Relaxed structures: TiVAl2

Films of TiVAl2 with (100) faces were cut to different thicknesses. Each has the bulk's composition, and bare surfaces. Indices refer to the conventional cell of the ordered crystal (I4/mmm). On the tetragonal axes of the simpler crystal in which Ti and V aren't told apart, (100) is of the type {110}. The in-plane lattice was held at the bulk's, and all atoms relaxed.

TiVAl2 (I4/mmm), relaxed in r2SCAN+D3(BJ)-ATM:
{"group": "I4/mmm", "cell": {"a": 3.858, "c": 7.978}, "sites": [["Al", "4d", 0, 0.5, 0.25], ["Ti", "2a", 0, 0, 0], ["V", "2b", 0, 0, 0.5]]}

The (100) surface of TiVAl2 (I4/mmm), 5.8 Å film, spin-polarized, relaxed in r2SCAN (doubtful):
12
Lattice="8.0079 0 0 0 3.8734 0 0 0 16.8526" pbc="T T F"
Ti 4.004 1.937 6.424
Al 1.982 0 6.45
Al 6.026 0 6.45
V 0 1.937 6.579
Ti 0 0 8.426
V 4.004 0 8.426
Al 2.05 1.937 8.426
Al 5.958 1.937 8.426
V 0 1.937 10.274
Al 1.982 0 10.402
Al 6.026 0 10.402
Ti 4.004 1.937 10.429

The (100) surface of TiVAl2 (I4/mmm), 5.8 Å film, spin-polarized, relaxed in PBEsol:
12
Lattice="7.9704 0 0 0 3.8526 0 0 0 16.8526" pbc="T T F"
Al 1.947 0 6.461
Al 6.023 0 6.461
V 0 1.926 6.647
Ti 3.985 1.926 6.565
Ti 0 0 8.426
V 3.985 0 8.426
Al 1.999 1.926 8.426
Al 5.971 1.926 8.426
V 0 1.926 10.205
Ti 3.985 1.926 10.287
Al 1.947 0 10.392
Al 6.023 0 10.392

The (100) surface of TiVAl2 (I4/mmm), 5.8 Å film, spin-polarized, relaxed in r2SCAN+D3(BJ)-ATM (doubtful):
12
Lattice="7.978 0 0 0 3.8581 0 0 0 16.8526" pbc="T T F"
Ti 3.989 1.929 6.426
Al 1.974 0 6.45
Al 6.004 0 6.45
V 0 1.929 6.575
Ti 0 0 8.426
V 3.989 0 8.426
Al 2.041 1.929 8.426
Al 5.937 1.929 8.426
V 0 1.929 10.278
Al 1.974 0 10.402
Al 6.004 0 10.402
Ti 3.989 1.929 10.427

The (100) surface of TiVAl2 (I4/mmm), 7.7 Å film, relaxed in r2SCAN:
16
Lattice="8.0079 0 0 0 3.8734 0 0 0 18.779" pbc="T T F"
Al 1.922 0 6.461
Al 6.086 0 6.461
Ti 4.004 1.937 6.549
V 0 1.937 6.645
V 4.004 0 8.378
Al 1.993 1.937 8.389
Al 6.015 1.937 8.389
Ti 0 0 8.48
Ti 4.004 1.937 10.299
Al 2.011 0 10.39
Al 5.997 0 10.39
V 0 1.937 10.4
V 4.004 0 12.134
Ti 0 0 12.23
Al 2.082 1.937 12.318
Al 5.926 1.937 12.318

The (100) surface of TiVAl2 (I4/mmm), 7.7 Å film, relaxed in PBEsol:
16
Lattice="7.9704 0 0 0 3.8526 0 0 0 18.779" pbc="T T F"
Al 1.911 0 6.468
Al 6.06 0 6.468
Ti 3.985 1.926 6.576
V 0 1.926 6.682
V 3.985 0 8.395
Al 1.986 1.926 8.397
Al 5.985 1.926 8.397
Ti 0 0 8.492
Ti 3.985 1.926 10.286
Al 1.999 0 10.381
Al 5.971 0 10.381
V 0 1.926 10.384
V 3.985 0 12.097
Ti 0 0 12.203
Al 2.075 1.926 12.311
Al 5.896 1.926 12.311

The (100) surface of TiVAl2 (I4/mmm), 7.7 Å film, relaxed in r2SCAN+D3(BJ)-ATM:
16
Lattice="7.978 0 0 0 3.8581 0 0 0 18.779" pbc="T T F"
Al 1.915 0 6.463
Al 6.063 0 6.463
Ti 3.989 1.929 6.548
V 0 1.929 6.646
V 3.989 0 8.381
Al 1.987 1.929 8.391
Al 5.991 1.929 8.391
Ti 0 0 8.48
Ti 3.989 1.929 10.299
Al 2.002 0 10.388
Al 5.976 0 10.388
V 0 1.929 10.398
V 3.989 0 12.133
Ti 0 0 12.231
Al 2.074 1.929 12.316
Al 5.904 1.929 12.316

The (100) surface of TiVAl2 (I4/mmm), 9.6 Å film, relaxed in r2SCAN:
20
Lattice="8.0079 0 0 0 3.8734 0 0 0 20.7053" pbc="T T F"
Al 1.934 0 6.457
Al 6.074 0 6.457
Ti 4.004 1.937 6.531
V 0 1.937 6.636
V 4.004 0 8.404
Al 2.004 1.937 8.386
Al 6.004 1.937 8.386
Ti 0 0 8.464
Al 2.018 0 10.353
Al 5.99 0 10.353
V 0 1.937 10.353
Ti 4.004 1.937 10.353
Ti 0 0 12.241
V 4.004 0 12.302
Al 2.004 1.937 12.319
Al 6.004 1.937 12.319
V 0 1.937 14.069
Al 1.934 0 14.248
Al 6.074 0 14.248
Ti 4.004 1.937 14.174

The (100) surface of TiVAl2 (I4/mmm), 9.6 Å film, relaxed in PBEsol:
20
Lattice="7.9704 0 0 0 3.8526 0 0 0 20.7053" pbc="T T F"
Al 1.921 0 6.47
Al 6.049 0 6.47
Ti 3.985 1.926 6.562
V 0 1.926 6.685
V 3.985 0 8.424
Al 2.001 1.926 8.403
Al 5.97 1.926 8.403
Ti 0 0 8.484
Al 2.012 0 10.353
Al 5.958 0 10.353
V 0 1.926 10.353
Ti 3.985 1.926 10.353
Ti 0 0 12.221
V 3.985 0 12.281
Al 2.001 1.926 12.302
Al 5.97 1.926 12.302
V 0 1.926 14.021
Ti 3.985 1.926 14.143
Al 1.921 0 14.235
Al 6.049 0 14.235

The (100) surface of TiVAl2 (I4/mmm), 9.6 Å film, relaxed in r2SCAN+D3(BJ)-ATM:
20
Lattice="7.978 0 0 0 3.8581 0 0 0 20.7053" pbc="T T F"
Al 1.926 0 6.463
Al 6.052 0 6.463
Ti 3.989 1.929 6.535
V 0 1.929 6.641
V 3.989 0 8.41
Al 1.998 1.929 8.392
Al 5.98 1.929 8.392
Ti 0 0 8.47
Al 2.011 0 10.353
Al 5.967 0 10.353
V 0 1.929 10.353
Ti 3.989 1.929 10.353
Ti 0 0 12.235
V 3.989 0 12.295
Al 1.998 1.929 12.313
Al 5.98 1.929 12.313
V 0 1.929 14.064
Al 1.926 0 14.242
Al 6.052 0 14.242
Ti 3.989 1.929 14.171

The (100) surface of TiVAl2 (I4/mmm), 11.6 Å film, relaxed in r2SCAN:
24
Lattice="8.0079 0 0 0 3.8734 0 0 0 22.6316" pbc="T T F"
Al 1.933 0 6.452
Al 6.075 0 6.452
Ti 4.004 1.937 6.524
V 0 1.937 6.626
V 4.004 0 8.394
Al 2.003 1.937 8.382
Al 6.005 1.937 8.382
Ti 0 0 8.453
Al 2.006 0 10.349
Al 6.002 0 10.349
Ti 4.004 1.937 10.346
V 0 1.937 10.378
Ti 0 0 12.286
V 4.004 0 12.253
Al 1.998 1.937 12.282
Al 6.01 1.937 12.282
Al 2.001 0 14.25
Al 6.007 0 14.25
V 0 1.937 14.237
Ti 4.004 1.937 14.179
V 4.004 0 16.006
Ti 0 0 16.107
Al 2.071 1.937 16.179
Al 5.937 1.937 16.179

The (100) surface of TiVAl2 (I4/mmm), 11.6 Å film, relaxed in PBEsol:
24
Lattice="7.9704 0 0 0 3.8526 0 0 0 22.6316" pbc="T T F"
Al 1.921 0 6.471
Al 6.049 0 6.471
Ti 3.985 1.926 6.562
V 0 1.926 6.683
V 3.985 0 8.425
Al 1.998 1.926 8.405
Al 5.972 1.926 8.405
Ti 0 0 8.479
Al 1.999 0 10.357
Al 5.971 0 10.357
V 0 1.926 10.381
Ti 3.985 1.926 10.354
Ti 0 0 12.278
V 3.985 0 12.25
Al 1.986 1.926 12.274
Al 5.984 1.926 12.274
Al 1.987 0 14.227
Al 5.983 0 14.227
V 0 1.926 14.206
Ti 3.985 1.926 14.152
V 3.985 0 15.949
Ti 0 0 16.069
Al 2.064 1.926 16.16
Al 5.906 1.926 16.16

The (100) surface of TiVAl2 (I4/mmm), 11.6 Å film, relaxed in r2SCAN+D3(BJ)-ATM:
24
Lattice="7.978 0 0 0 3.8581 0 0 0 22.6316" pbc="T T F"
Al 1.926 0 6.461
Al 6.052 0 6.461
Ti 3.989 1.929 6.533
V 0 1.929 6.635
V 3.989 0 8.405
Al 1.996 1.929 8.392
Al 5.982 1.929 8.392
Ti 0 0 8.463
Al 1.999 0 10.353
Al 5.979 0 10.353
V 0 1.929 10.381
Ti 3.989 1.929 10.351
Ti 0 0 12.281
V 3.989 0 12.25
Al 1.99 1.929 12.279
Al 5.988 1.929 12.279
Al 1.993 0 14.24
Al 5.985 0 14.24
V 0 1.929 14.226
Ti 3.989 1.929 14.169
V 3.989 0 15.996
Ti 0 0 16.099
Al 2.063 1.929 16.17
Al 5.915 1.929 16.17
